Trigonal Ti2ZrCN2 from first principles

The starting structure is that of TiN (Fm-3m), with 1/3 of the N replaced by C and 1/3 of the Ti replaced by Zr in one ordered arrangement.

Method
Quantum ESPRESSO relaxed the cell in PBEsol, with GBRV 1.5 ultrasoft PBEsol pseudopotentials, cutoffs of 40 Ry for the orbitals and 320 Ry for the density, and Gaussian smearing of 0.1 eV. A copy was also relaxed with the machine-learned potential PET-OMat-S.

Computing times, on virtual CPUs of a shared AMD EPYC server
Method | k-points | One run
PBEsol (Quantum ESPRESSO) | 13×13×5 | 68 s on 4 CPUs
r2SCAN (VASP) | 13×13×5 | not given
PET-OMat-S | n/a | under 1 s on 1 CPU
One run is the wall time to compute the 6-atom cell from scratch, at fixed geometry with those k-points, plus any analysis of its bands, orbitals and charges, which differs between methods.

The formation energy's elemental references include diamond-cubic C. The density of states is a broadened average over interpolated bands, and can be 20% or more from the value at the Fermi level itself.

Structure
data_Ti2ZrCN2
_symmetry_space_group_name_H-M 'P3m1'
_symmetry_Int_Tables_number 156
_cell_length_a 3.09
_cell_length_b 3.09
_cell_length_c 7.535
_cell_angle_alpha 90
_cell_angle_beta 90
_cell_angle_gamma 120
loop_
_atom_site_label
_atom_site_fract_x
_atom_site_fract_y
_atom_site_fract_z
C1 0 0 0.4838
N1 0.3333 0.6667 0.1626
N2 0.6667 0.3333 0.8522
Ti1 0 0 0.0089
Ti2 0.6667 0.3333 0.3267
Zr1 0.3333 0.6667 0.6658

Properties
Formation energy (eV/atom): PBEsol gives −1.581, PET-OMat-S gives −1.465
Volume per atom (Å³): PBEsol gives 10.39, PET-OMat-S gives 10.72
Bulk modulus (GPa): PET-OMat-S gives 248
Density of states at E_F (states/eV per atom): PBEsol gives 0.37

It has no band gap in PBEsol, and the states at the Fermi level are mainly Ti d.

Stability
At 0 K, PET-OMat-S finds no imaginary vibration in a supercell of 24 atoms.